Crystal record: MnFe2Co2 (Imm2)

The starting structure is that of Fe (Fm-3m), with 2/5 of the Fe replaced by Co and 1/5 of the Fe replaced by Mn in one ordered arrangement.

Method
Structure relaxed by PBEsol in the program VASP.

Computing times, on virtual CPUs of a shared Intel Xeon (Granite Rapids) server
Method | k-points | One run
PBEsol (VASP) | 15×15×15 | 3.7 min on 16 CPUs
One run is the wall time to compute the 5-atom cell from scratch, at fixed geometry with those k-points, plus any analysis of its bands, orbitals and charges, which differs between methods.

The spins were started parallel, and another order may lie lower. The k-mesh alone can make changes of about 3% in the density of states, so its trend here is hardly resolved.

Properties
Property | PBEsol

The machine-learned potential MACE-MPA-0 has no result, as it relaxes the parent to another structure.

Stability
In PBEsol it is unstable against its elements.

Structure
Orthorhombic, Imm2 (No. 44), with a = 2.433 Å, b = 3.453 Å, c = 12.230 Å
Mn 2a (0, 0, 0.1994)
Fe 2a (0, 0, 0.6012), 2a (0, 0, 0.4004)
Co 2a (0, 0, 0.0001), 2a (0, 0, 0.7989)